Relaxed structures: CsRb3S2

In CsRb3S2, every S atom was replaced by Se or Te. Each began in the structure of CsRb3S2, and the atoms and the lattice relaxed within its symmetry.

CsRb3S2 (P-4m2), relaxed in WC (GPAW):
{"group": "P-4m2", "cell": {"a": 5.502, "c": 7.78}, "sites": [["Cs", "1a", 0, 0, 0], ["Rb", "1b", 0.5, 0.5, 0], ["Rb", "1c", 0.5, 0.5, 0.5], ["Rb", "1d", 0, 0, 0.5], ["S", "2g", 0, 0.5, 0.2567]]}

CsRb3S2 (P-4m2), relaxed in r2SCAN+D3(BJ) (GPAW):
{"group": "P-4m2", "cell": {"a": 5.528, "c": 7.817}, "sites": [["Cs", "1a", 0, 0, 0], ["Rb", "1b", 0.5, 0.5, 0], ["Rb", "1c", 0.5, 0.5, 0.5], ["Rb", "1d", 0, 0, 0.5], ["S", "2g", 0, 0.5, 0.258]]}

CsRb3S2 (P-4m2), relaxed in rMS-RPBEl (VASP):
{"group": "P-4m2", "cell": {"a": 5.73, "c": 8.103}, "sites": [["Cs", "1a", 0, 0, 0], ["Rb", "1b", 0.5, 0.5, 0], ["Rb", "1c", 0.5, 0.5, 0.5], ["Rb", "1d", 0, 0, 0.5], ["S", "2g", 0, 0.5, 0.2565]]}

CsRb3S2 (P-4m2), relaxed in HSEsol (our DFT code):
{"group": "P-4m2", "cell": {"a": 5.491, "c": 7.766}, "sites": [["Cs", "1a", 0, 0, 0], ["Rb", "1b", 0.5, 0.5, 0], ["Rb", "1c", 0.5, 0.5, 0.5], ["Rb", "1d", 0, 0, 0.5], ["S", "2g", 0, 0.5, 0.257]]}

CsRb3Se2 (P-4m2), relaxed in WC (GPAW):
{"group": "P-4m2", "cell": {"a": 5.699, "c": 8.059}, "sites": [["Cs", "1a", 0, 0, 0], ["Rb", "1b", 0.5, 0.5, 0], ["Rb", "1c", 0.5, 0.5, 0.5], ["Rb", "1d", 0, 0, 0.5], ["Se", "2g", 0, 0.5, 0.2567]]}

CsRb3Se2 (P-4m2), relaxed in r2SCAN+D3(BJ) (GPAW):
{"group": "P-4m2", "cell": {"a": 5.722, "c": 8.091}, "sites": [["Cs", "1a", 0, 0, 0], ["Rb", "1b", 0.5, 0.5, 0], ["Rb", "1c", 0.5, 0.5, 0.5], ["Rb", "1d", 0, 0, 0.5], ["Se", "2g", 0, 0.5, 0.258]]}

CsRb3Se2 (P-4m2), relaxed in rMS-RPBEl (VASP):
{"group": "P-4m2", "cell": {"a": 5.936, "c": 8.396}, "sites": [["Cs", "1a", 0, 0, 0], ["Rb", "1b", 0.5, 0.5, 0], ["Rb", "1c", 0.5, 0.5, 0.5], ["Rb", "1d", 0, 0, 0.5], ["Se", "2g", 0, 0.5, 0.2564]]}

CsRb3Se2 (P-4m2), relaxed in HSEsol (our DFT code):
{"group": "P-4m2", "cell": {"a": 5.689, "c": 8.045}, "sites": [["Cs", "1a", 0, 0, 0], ["Rb", "1b", 0.5, 0.5, 0], ["Rb", "1c", 0.5, 0.5, 0.5], ["Rb", "1d", 0, 0, 0.5], ["Se", "2g", 0, 0.5, 0.257]]}

CsRb3Te2 (P-4m2), relaxed in WC (GPAW):
{"group": "P-4m2", "cell": {"a": 6.043, "c": 8.544}, "sites": [["Cs", "1a", 0, 0, 0], ["Rb", "1b", 0.5, 0.5, 0], ["Rb", "1c", 0.5, 0.5, 0.5], ["Rb", "1d", 0, 0, 0.5], ["Te", "2g", 0, 0.5, 0.2566]]}

CsRb3Te2 (P-4m2), relaxed in r2SCAN+D3(BJ) (GPAW):
{"group": "P-4m2", "cell": {"a": 6.075, "c": 8.589}, "sites": [["Cs", "1a", 0, 0, 0], ["Rb", "1b", 0.5, 0.5, 0], ["Rb", "1c", 0.5, 0.5, 0.5], ["Rb", "1d", 0, 0, 0.5], ["Te", "2g", 0, 0.5, 0.258]]}

CsRb3Te2 (P-4m2), relaxed in rMS-RPBEl (VASP):
{"group": "P-4m2", "cell": {"a": 6.302, "c": 8.911}, "sites": [["Cs", "1a", 0, 0, 0], ["Rb", "1b", 0.5, 0.5, 0], ["Rb", "1c", 0.5, 0.5, 0.5], ["Rb", "1d", 0, 0, 0.5], ["Te", "2g", 0, 0.5, 0.2564]]}

CsRb3Te2 (P-4m2), relaxed in HSEsol (our DFT code):
{"group": "P-4m2", "cell": {"a": 6.038, "c": 8.538}, "sites": [["Cs", "1a", 0, 0, 0], ["Rb", "1b", 0.5, 0.5, 0], ["Rb", "1c", 0.5, 0.5, 0.5], ["Rb", "1d", 0, 0, 0.5], ["Te", "2g", 0, 0.5, 0.2569]]}

CsRb3Se2 (P-4m2), held on the lattice of CsRb3S2, relaxed in WC (GPAW):
{"group": "P-4m2", "cell": {"a": 5.502, "c": 7.78}, "sites": [["Cs", "1a", 0, 0, 0], ["Rb", "1b", 0.5, 0.5, 0], ["Rb", "1c", 0.5, 0.5, 0.5], ["Rb", "1d", 0, 0, 0.5], ["Se", "2g", 0, 0.5, 0.2575]]}

CsRb3Se2 (P-4m2), held on the lattice of CsRb3S2, relaxed in r2SCAN+D3(BJ) (GPAW):
{"group": "P-4m2", "cell": {"a": 5.529, "c": 7.818}, "sites": [["Cs", "1a", 0, 0, 0], ["Rb", "1b", 0.5, 0.5, 0], ["Rb", "1c", 0.5, 0.5, 0.5], ["Rb", "1d", 0, 0, 0.5], ["Se", "2g", 0, 0.5, 0.2587]]}

CsRb3Se2 (P-4m2), held on the lattice of CsRb3S2, relaxed in rMS-RPBEl (VASP):
{"group": "P-4m2", "cell": {"a": 5.729, "c": 8.103}, "sites": [["Cs", "1a", 0, 0, 0], ["Rb", "1b", 0.5, 0.5, 0], ["Rb", "1c", 0.5, 0.5, 0.5], ["Rb", "1d", 0, 0, 0.5], ["Se", "2g", 0, 0.5, 0.257]]}

CsRb3Se2 (P-4m2), held on the lattice of CsRb3S2, relaxed in HSEsol (our DFT code):
{"group": "P-4m2", "cell": {"a": 5.492, "c": 7.766}, "sites": [["Cs", "1a", 0, 0, 0], ["Rb", "1b", 0.5, 0.5, 0], ["Rb", "1c", 0.5, 0.5, 0.5], ["Rb", "1d", 0, 0, 0.5], ["Se", "2g", 0, 0.5, 0.2577]]}
